Relaxed structures: Al5PSb2As2

In Al5PSb2As2, one Sb atom in 6 (site 1 of 2) was replaced by S, Ge or Te. All runs used one cell of 30 atoms, in which the atoms and the lattice relaxed.

Al5PSb2As2 (P1), relaxed in r2SCAN (VASP):
30
Lattice="4.1224 -0.0006 -5.8344 8.2423 0.0011 5.8325 -2.0607 -10.3158 -2.9179" pbc="T T T"
As 2.061 -8.299 -7.301
Al 4.122 -8.465 -5.907
Al 4.123 -4.129 -5.906
P 0 -10.299 -4.379
P 4.122 -10.299 -4.38
Sb 4.121 -6.285 -4.383
Sb 4.122 -1.971 -4.383
Al 2.061 -10.172 -3.077
Al 6.183 -10.172 -3.078
Al 2.061 -6.187 -2.765
Al 6.182 -6.186 -2.766
Al 2.062 -1.994 -2.759
Al 6.183 -1.994 -2.759
As 2.06 -8.298 -1.468
As 6.182 -8.298 -1.468
As 2.061 -4.097 -1.445
As 6.182 -4.096 -1.446
As 10.304 -4.096 -1.446
Al 4.121 -8.464 -0.073
Al 8.243 -8.464 -0.074
Al 4.122 -4.128 -0.072
Al 8.243 -4.128 -0.073
Sb 8.242 -6.284 1.45
Sb 8.243 -1.97 1.45
P 4.121 -10.298 1.454
Sb 4.12 -6.284 1.45
Sb 4.122 -1.971 1.45
Al 6.182 -10.172 2.756
Al 6.182 -6.186 3.068
Al 6.182 -1.994 3.075

Al5PSb2As2 (P1), relaxed in PBEsol (VASP):
30
Lattice="4.1197 -0.0006 -5.8277 8.2354 0.0015 5.825 -2.0593 -10.3062 -2.9145" pbc="T T T"
As 2.059 -8.289 -7.293
Al 4.119 -8.466 -5.903
Al 4.12 -4.126 -5.893
P 0 -10.292 -4.37
P 4.118 -10.291 -4.371
Sb 4.118 -6.288 -4.381
Sb 4.12 -1.962 -4.38
Al 2.059 -10.158 -3.08
Al 6.178 -10.158 -3.081
Al 2.059 -6.177 -2.762
Al 6.177 -6.177 -2.763
Al 2.061 -1.99 -2.756
Al 6.179 -1.99 -2.757
As 2.058 -8.288 -1.466
As 6.176 -8.288 -1.467
As 2.059 -4.089 -1.442
As 6.177 -4.089 -1.443
As 10.296 -4.089 -1.444
Al 4.117 -8.465 -0.076
Al 8.236 -8.465 -0.077
Al 4.119 -4.125 -0.066
Al 8.237 -4.125 -0.067
Sb 4.117 -6.287 1.446
Sb 8.235 -6.286 1.445
Sb 4.118 -1.962 1.447
Sb 8.237 -1.961 1.446
P 4.117 -10.29 1.455
Al 6.176 -10.157 2.746
Al 6.176 -6.176 3.064
Al 6.178 -1.989 3.07

S substituting for Sb (site 1 of 2) in Al5PSb2As2 (P1), 1 in 6, relaxed in r2SCAN (VASP):
30
Lattice="4.0601 -0.0049 -5.7931 8.1738 0.0069 5.831 -2.0496 -10.2019 -2.919" pbc="T T T"
As 2.036 -8.152 -7.265
Al 4.063 -8.384 -5.861
Al 4.068 -4.067 -5.871
P -0.015 -10.067 -4.356
Sb 4.024 -6.211 -4.358
P 4.075 -10.191 -4.33
Sb 4.096 -1.934 -4.336
Al 2.025 -10.058 -3.068
Al 6.114 -10.11 -3.037
Al 1.902 -6.096 -2.82
Al 6.1 -6.148 -2.73
Al 6.128 -1.998 -2.676
Al 2.037 -1.887 -2.732
As 2.001 -8.17 -1.498
As 2.007 -4.026 -1.493
As 6.126 -8.22 -1.416
As 6.14 -4.11 -1.378
As 10.207 -4.119 -1.41
Al 4.048 -8.367 -0.085
Al 4.045 -4.089 -0.1
Al 8.157 -8.224 -0.025
Al 8.17 -4.227 -0.004
P 4.075 -10.186 1.449
Sb 4.12 -6.215 1.44
Sb 4.074 -1.961 1.448
S 8.169 -6.196 1.472
Sb 8.164 -2.042 1.482
Al 6.1 -10.028 2.756
Al 6.246 -6.117 2.974
Al 6.098 -1.995 3.106

S substituting for Sb (site 1 of 2) in Al5PSb2As2 (P1), 1 in 6, relaxed in PBEsol (VASP):
30
Lattice="4.0551 -0.0044 -5.7899 8.1656 0.0064 5.8291 -2.0478 -10.1902 -2.917" pbc="T T T"
As 2.033 -8.14 -7.26
Al 4.059 -8.387 -5.861
Al 4.065 -4.058 -5.859
Sb 4.021 -6.213 -4.363
P 4.072 -10.183 -4.321
P 8.124 -10.184 -4.339
P -0.019 -10.048 -4.347
Sb 4.097 -1.923 -4.328
Al 2.022 -10.042 -3.071
Al 6.108 -10.1 -3.034
Al 1.899 -6.08 -2.827
Al 6.089 -6.144 -2.727
Al 6.129 -1.997 -2.669
Al 2.033 -1.868 -2.731
As 1.999 -8.154 -1.5
As 2.002 -4.011 -1.497
As 6.119 -8.215 -1.41
As 6.132 -4.108 -1.371
As 10.198 -4.115 -1.406
Al 4.039 -8.366 -0.086
Al 4.034 -4.091 -0.096
Al 8.15 -8.205 -0.017
Al 8.163 -4.231 0.003
Sb 4.113 -6.219 1.441
Sb 4.07 -1.955 1.443
S 8.163 -6.194 1.469
Sb 8.155 -2.041 1.481
Al 6.089 -10.013 2.754
Al 6.244 -6.109 2.966
Al 6.089 -1.996 3.104

Ge substituting for Sb (site 1 of 2) in Al5PSb2As2 (P1), 1 in 6, relaxed in r2SCAN (VASP):
30
Lattice="4.0327 -0.0005 -5.8804 8.064 0.0001 5.8791 -2.0155 -10.2932 -2.9405" pbc="T T T"
As 2.008 -8.249 -7.368
Al 4.024 -8.453 -5.961
Al 4.024 -4.117 -5.951
P 4.033 -10.274 -4.416
P -0.003 -10.247 -4.428
Sb 3.998 -6.274 -4.43
Sb 4.031 -1.959 -4.431
Al 6.056 -10.15 -3.087
Al 2.005 -10.135 -3.094
Al 1.85 -6.171 -2.844
Al 6.042 -6.18 -2.751
Al 2 -1.972 -2.745
Al 6.055 -2 -2.739
As 2.007 -8.256 -1.5
As 6.069 -8.284 -1.474
As 2.004 -4.096 -1.486
As 10.069 -4.11 -1.467
As 6.073 -4.096 -1.445
Al 4.031 -8.438 -0.082
Al 4.026 -4.138 -0.082
Al 8.074 -8.317 0.015
Al 8.078 -4.265 0.018
Ge 8.065 -6.282 1.404
Sb 4.034 -1.973 1.436
Sb 8.064 -2.004 1.42
P 4.034 -10.272 1.451
Sb 4.071 -6.275 1.46
Al 6.053 -10.12 2.793
Al 6.219 -6.171 3.05
Al 6.058 -2.006 3.136

Ge substituting for Sb (site 1 of 2) in Al5PSb2As2 (P1), 1 in 6, relaxed in PBEsol (VASP):
30
Lattice="4.0228 -0.0012 -5.8817 8.0429 0.001 5.8796 -2.0104 -10.2879 -2.9421" pbc="T T T"
As 2 -8.242 -7.372
Al 4.013 -8.458 -5.964
Al 4.014 -4.117 -5.946
P 4.022 -10.27 -4.415
P -0.003 -10.245 -4.43
Sb 3.984 -6.281 -4.432
Sb 4.02 -1.952 -4.436
Al 1.999 -10.124 -3.098
Al 6.041 -10.14 -3.094
Al 1.839 -6.164 -2.845
Al 6.025 -6.173 -2.753
Al 1.994 -1.972 -2.745
Al 6.04 -1.996 -2.741
As 6.055 -8.279 -1.477
As 2.003 -8.246 -1.502
As 2 -4.094 -1.486
As 10.039 -4.104 -1.469
As 6.059 -4.09 -1.445
Al 4.021 -8.44 -0.083
Al 4.017 -4.139 -0.073
Al 8.053 -8.323 0.014
Al 8.057 -4.263 0.024
Ge 8.043 -6.288 1.396
Sb 4.024 -1.965 1.432
Sb 8.044 -1.997 1.413
P 4.024 -10.268 1.451
Sb 4.065 -6.28 1.463
Al 6.037 -10.109 2.787
Al 6.21 -6.162 3.051
Al 6.045 -2.001 3.134

Te substituting for Sb (site 1 of 2) in Al5PSb2As2 (P1), 1 in 6, relaxed in r2SCAN (VASP):
30
Lattice="4.1029 -0.0046 -5.8264 8.2579 0.0077 5.8633 -2.0715 -10.2798 -2.9354" pbc="T T T"
As 2.054 -8.281 -7.306
Al 4.1 -8.452 -5.892
Al 4.105 -4.097 -5.89
P 4.109 -10.268 -4.366
P 8.222 -10.266 -4.362
P -0.013 -10.241 -4.376
Sb 4.107 -6.263 -4.388
Sb 4.122 -1.951 -4.366
Al 6.166 -10.152 -3.092
Al 2.05 -10.137 -3.105
Al 6.169 -6.178 -2.752
Al 2.113 -6.164 -2.7
Al 2.058 -1.963 -2.748
Al 6.18 -1.983 -2.731
As 2.044 -8.283 -1.466
As 6.168 -8.28 -1.457
As 2.05 -4.063 -1.441
As 6.172 -4.097 -1.435
As 10.318 -4.088 -1.415
Al 8.228 -8.5 -0.12
Al 4.108 -8.446 -0.07
Al 4.112 -4.097 -0.072
Al 8.23 -4.036 -0.111
Sb 4.127 -6.26 1.439
Te 8.256 -6.253 1.476
Sb 4.126 -1.954 1.461
Sb 8.251 -1.962 1.497
Al 6.168 -10.134 2.741
Al 6.121 -6.164 3.124
Al 6.17 -1.975 3.103

Te substituting for Sb (site 1 of 2) in Al5PSb2As2 (P1), 1 in 6, relaxed in PBEsol (VASP):
30
Lattice="4.096 -0.0045 -5.8256 8.2462 0.0084 5.8639 -2.0693 -10.2728 -2.9358" pbc="T T T"
As 2.053 -8.275 -7.309
Al 4.092 -8.455 -5.891
Al 4.099 -4.094 -5.883
P 4.102 -10.265 -4.362
P 8.207 -10.262 -4.359
P -0.016 -10.233 -4.372
Sb 4.1 -6.267 -4.391
Sb 4.118 -1.943 -4.365
Al 2.045 -10.128 -3.108
Al 6.155 -10.143 -3.092
Al 6.159 -6.171 -2.752
Al 2.109 -6.154 -2.699
Al 2.057 -1.954 -2.747
Al 6.173 -1.982 -2.727
As 2.039 -8.278 -1.468
As 6.156 -8.273 -1.458
As 2.044 -4.052 -1.44
As 6.159 -4.094 -1.433
As 10.306 -4.082 -1.412
Al 8.216 -8.494 -0.119
Al 4.099 -8.448 -0.071
Al 4.102 -4.095 -0.068
Al 8.218 -4.036 -0.107
Sb 4.119 -6.263 1.434
Te 8.246 -6.253 1.474
Sb 8.239 -1.956 1.498
Sb 4.12 -1.948 1.46
Al 6.157 -10.124 2.739
Al 6.112 -6.156 3.121
Al 6.161 -1.974 3.104
